Relaxed structures: MgAl2GeN4

Films of MgAl2GeN4 with (100) faces were cut to different thicknesses. Each has the bulk's composition, and bare surfaces. Indices refer to the conventional cell of the ordered crystal (I-42m). The in-plane lattice was held at the bulk's, and all atoms relaxed.

The (100) surface of MgAl2GeN4 (I-42m), 4.5 Å film, relaxed in r2SCAN:
16
Lattice="8.7196 0 0 0 4.5014 0 0 0 17.3488" pbc="T T F"
N 1.365 1.364 6.518
N 7.355 3.137 6.518
Ge 0 2.251 7.254
Mg 4.36 2.251 7.376
Al 1.917 0.268 7.776
Al 6.803 4.233 7.776
N 7.669 1.157 8.632
N 1.051 3.345 8.632
N 3.309 1.094 8.717
N 5.41 3.408 8.717
Al 6.276 1.982 9.573
Al 2.443 2.519 9.573
Mg 0 0 9.973
Ge 4.36 0 10.095
N 5.724 0.887 10.831
N 2.995 3.615 10.831

The (100) surface of MgAl2GeN4 (I-42m), 4.5 Å film, relaxed in PBEsol:
16
Lattice="8.7163 0 0 0 4.5128 0 0 0 17.3488" pbc="T T F"
N 1.385 1.385 6.522
N 7.331 3.128 6.522
Ge 0 2.256 7.273
Mg 4.358 2.256 7.359
Al 1.921 0.256 7.776
Al 6.795 4.257 7.776
N 7.68 1.168 8.633
N 1.036 3.345 8.633
N 3.322 1.088 8.716
N 5.394 3.424 8.716
Al 6.279 2.001 9.573
Al 2.437 2.512 9.573
Mg 0 0 9.99
Ge 4.358 0 10.076
N 5.743 0.871 10.826
N 2.973 3.642 10.826

The (100) surface of MgAl2GeN4 (I-42m), 6.8 Å film, relaxed in r2SCAN:
24
Lattice="8.7196 0 0 0 4.5014 0 0 0 19.6052" pbc="T T F"
N 1.316 1.319 6.515
N 7.403 3.182 6.515
Ge 0 2.251 7.284
Mg 4.36 2.251 7.489
Al 1.927 0.207 7.715
Al 6.793 4.294 7.715
N 7.534 1.193 8.615
N 1.186 3.309 8.615
N 3.291 1.051 8.719
N 5.428 3.45 8.719
Mg 0 0 9.803
Ge 4.36 0 9.803
Al 2.175 2.251 9.803
Al 6.544 2.251 9.803
N 5.428 1.051 10.886
N 3.291 3.45 10.886
N 1.186 1.193 10.99
N 7.534 3.309 10.99
Al 6.793 0.207 11.89
Al 1.927 4.294 11.89
Mg 4.36 2.251 12.117
Ge 0 2.251 12.322
N 7.403 1.319 13.09
N 1.316 3.182 13.09

The (100) surface of MgAl2GeN4 (I-42m), 6.8 Å film, relaxed in PBEsol:
24
Lattice="8.7163 0 0 0 4.5128 0 0 0 19.6052" pbc="T T F"
N 1.323 1.331 6.506
N 7.394 3.182 6.506
Ge 0 2.256 7.3
Mg 4.358 2.256 7.475
Al 1.933 0.197 7.704
Al 6.783 4.316 7.704
N 7.54 1.204 8.609
N 1.176 3.309 8.609
N 3.287 1.055 8.719
N 5.429 3.458 8.719
Mg 0 0 9.803
Ge 4.358 0 9.803
Al 2.175 2.256 9.803
Al 6.541 2.256 9.803
N 5.429 1.055 10.887
N 3.287 3.458 10.887
N 1.176 1.204 10.996
N 7.54 3.309 10.996
Al 6.783 0.197 11.901
Al 1.933 4.316 11.901
Mg 4.358 2.256 12.13
Ge 0 2.256 12.305
N 7.394 1.331 13.099
N 1.323 3.182 13.099

The (100) surface of MgAl2GeN4 (I-42m), 9.0 Å film, relaxed in r2SCAN:
32
Lattice="8.7196 0 0 0 4.5014 0 0 0 21.8616" pbc="T T F"
N 1.349 1.348 6.516
N 7.37 3.153 6.516
Ge 0 2.251 7.27
Mg 4.36 2.251 7.491
Al 1.928 0.224 7.722
Al 6.792 4.277 7.722
N 7.566 1.173 8.599
N 1.154 3.328 8.599
N 3.292 1.064 8.744
N 5.427 3.437 8.744
Mg 0 0 9.831
Ge 4.36 0 9.841
Al 6.546 2.196 9.779
Al 2.174 2.305 9.779
N 5.524 1.022 10.87
N 3.196 3.48 10.87
N 1.164 1.229 10.992
N 7.555 3.272 10.992
Ge 0 2.251 12.02
Mg 4.36 2.251 12.031
Al 2.186 0.055 12.082
Al 6.534 4.447 12.082
N 7.652 1.186 13.117
N 1.068 3.315 13.117
N 3.206 1.078 13.262
N 5.513 3.424 13.262
Al 6.287 2.026 14.14
Al 2.432 2.475 14.14
Mg 0 0 14.37
Ge 4.36 0 14.591
N 5.709 0.903 15.346
N 3.01 3.599 15.346

The (100) surface of MgAl2GeN4 (I-42m), 9.0 Å film, relaxed in PBEsol:
32
Lattice="8.7163 0 0 0 4.5128 0 0 0 21.8616" pbc="T T F"
N 1.357 1.36 6.501
N 7.359 3.153 6.501
Ge 0 2.256 7.279
Mg 4.358 2.256 7.475
Al 1.928 0.218 7.712
Al 6.788 4.295 7.712
N 7.573 1.183 8.592
N 1.143 3.33 8.592
N 3.291 1.066 8.738
N 5.425 3.447 8.738
Mg 0 0 9.833
Ge 4.358 0 9.839
Al 6.543 2.208 9.774
Al 2.173 2.305 9.774
N 5.525 1.026 10.868
N 3.191 3.487 10.868
N 1.167 1.23 10.994
N 7.549 3.283 10.994
Ge 0 2.256 12.023
Mg 4.358 2.256 12.028
Al 2.185 0.049 12.088
Al 6.531 4.464 12.088
N 7.649 1.19 13.124
N 1.067 3.322 13.124
N 3.215 1.074 13.27
N 5.501 3.439 13.27
Al 6.287 2.038 14.15
Al 2.43 2.474 14.15
Mg 0 0 14.386
Ge 4.358 0 14.583
N 5.715 0.896 15.361
N 3.001 3.616 15.361

The (100) surface of MgAl2GeN4 (I-42m), 11.3 Å film, relaxed in r2SCAN:
40
Lattice="8.7196 0 0 0 4.5014 0 0 0 24.118" pbc="T T F"
N 1.342 1.342 6.516
N 7.378 3.159 6.516
Ge 0 2.251 7.275
Mg 4.36 2.251 7.497
Al 1.921 0.217 7.721
Al 6.798 4.284 7.721
N 7.567 1.179 8.608
N 1.153 3.323 8.608
N 3.285 1.058 8.739
N 5.435 3.443 8.739
Mg 0 0 9.836
Ge 4.36 0 9.829
Al 6.549 2.209 9.786
Al 2.171 2.293 9.786
N 5.503 1.038 10.858
N 3.217 3.463 10.858
N 1.161 1.216 11.012
N 7.559 3.285 11.012
Al 2.181 0 12.059
Al 6.538 0 12.059
Ge 0 2.251 12.059
Mg 4.36 2.251 12.059
N 7.559 1.216 13.106
N 1.161 3.285 13.106
N 3.217 1.038 13.26
N 5.503 3.463 13.26
Mg 0 0 14.282
Ge 4.36 0 14.289
Al 2.171 2.209 14.332
Al 6.549 2.293 14.332
N 5.435 1.058 15.379
N 3.285 3.443 15.379
N 1.153 1.179 15.51
N 7.567 3.323 15.51
Al 6.798 0.217 16.397
Al 1.921 4.284 16.397
Mg 4.36 2.251 16.621
Ge 0 2.251 16.843
N 7.378 1.342 17.602
N 1.342 3.159 17.602

The (100) surface of MgAl2GeN4 (I-42m), 11.3 Å film, relaxed in PBEsol:
40
Lattice="8.7163 0 0 0 4.5128 0 0 0 24.118" pbc="T T F"
N 1.349 1.354 6.497
N 7.367 3.158 6.497
Ge 0 2.256 7.279
Mg 4.358 2.256 7.479
Al 1.922 0.212 7.707
Al 6.794 4.301 7.707
N 7.573 1.188 8.596
N 1.144 3.325 8.596
N 3.283 1.061 8.73
N 5.433 3.452 8.73
Mg 0 0 9.833
Ge 4.358 0 9.823
Al 6.546 2.219 9.778
Al 2.17 2.294 9.778
N 5.503 1.042 10.854
N 3.213 3.47 10.854
N 1.161 1.219 11.009
N 7.556 3.294 11.009
Al 2.18 0 12.059
Al 6.536 0 12.059
Ge 0 2.256 12.059
Mg 4.358 2.256 12.059
N 7.556 1.219 13.109
N 1.161 3.294 13.109
N 3.213 1.042 13.264
N 5.503 3.47 13.264
Mg 0 0 14.285
Ge 4.358 0 14.295
Al 2.17 2.219 14.34
Al 6.546 2.294 14.34
N 5.433 1.061 15.388
N 3.283 3.452 15.388
N 1.144 1.188 15.522
N 7.573 3.325 15.522
Al 6.794 0.212 16.411
Al 1.922 4.301 16.411
Mg 4.358 2.256 16.639
Ge 0 2.256 16.839
N 7.367 1.354 17.621
N 1.349 3.158 17.621
